Monoclinic ZrHf3O8 from first principles

ZrHf3O8 was built from ZrTi3O8 (Cm; itself made from TiO2 by substitution) by replacing Ti by Hf.

The geometry is from PBEsol (VASP, 520 eV cutoff) under symmetry constraints. Single-point runs followed with mBJ (VASP). Values from the machine-learned potential SevenNet-l3i5 follow a separate relaxation.

Computing times, on virtual CPUs of a shared server
Method | k-points | One run
PBEsol (VASP) | 7×7×3 | 3.3 min on 2 CPUs
mBJ (VASP) | 7×7×3 | 4.4 min on 4 CPUs
SevenNet-l3i5 | n/a | 1.1 s on 1 CPU
One run is the wall time to compute the 12-atom cell from scratch, at fixed geometry with those k-points, plus any analysis of its bands, orbitals and charges, which differs between methods.

data_ZrHf3O8
_symmetry_space_group_name_H-M 'Cm'
_symmetry_Int_Tables_number 8
_cell_length_a 11.241
_cell_length_b 3.979
_cell_length_c 7.959
_cell_angle_alpha 90
_cell_angle_beta 110.72
_cell_angle_gamma 90
loop_
_atom_site_label
_atom_site_fract_x
_atom_site_fract_y
_atom_site_fract_z
O1 0.4494 0 0.975
O2 0.2035 0 0.1022
O3 0.0482 0 0.7732
O4 0.7991 0 0.3993
O5 0.4529 0 0.4763
O6 0.2025 0 0.6008
O7 0.0496 0 0.2757
O8 0.795 0 0.8975
Hf1 0.2488 0 0.8743
Hf2 0.0007 0 0.5
Hf3 0.2512 0 0.3756
Zr1 0.9993 0 0.0002

Hf has 6 O at 2.05 to 2.12 Å; Zr has 6 O at 2.06 to 2.15 Å.

At 0 K, SevenNet-l3i5 finds no imaginary vibration in a supercell of 48 atoms.

Property | Method and value
Band gap (eV) | PBEsol gives 4.20, mBJ gives 5.54
Formation energy (eV/atom) | PBEsol gives −3.616, SevenNet-l3i5 gives −3.501
Volume per atom (Å³) | PBEsol gives 13.87, SevenNet-l3i5 gives 14.34
Bulk modulus (GPa) | SevenNet-l3i5 gives 182
Harmonic-mean electron mass (m_e) | PBEsol gives 0.617

In PBEsol the gap is indirect; the valence edge is mainly O p; the conduction edge is mainly Hf d and Zr d.